Relaxed structures: SrRhF6

In SrRhF6, every F atom was replaced by H, Cl or Br. Each began in the structure of SrRhF6, and the atoms and the lattice relaxed within its symmetry.

SrRhF6 (R-3m), spin-polarized, relaxed in PBEsol:
{"group": "R-3m", "cell": {"a": 7.216, "c": 6.927}, "sites": [["F", "18h", 0.0932, 0.5466, 0.3372], ["Rh", "3b", 0, 0, 0.5], ["Sr", "3a", 0, 0, 0]]}

SrRhH6 (R-3m), unstable to distortion according to a learned potential, relaxed in HSE06:
{"group": "R-3m", "cell": {"a": 6.46, "c": 6.686}, "sites": [["H", "18h", 0.1096, 0.2193, 0.6635], ["Rh", "3b", 0, 0, 0.5], ["Sr", "3a", 0, 0, 0]]}
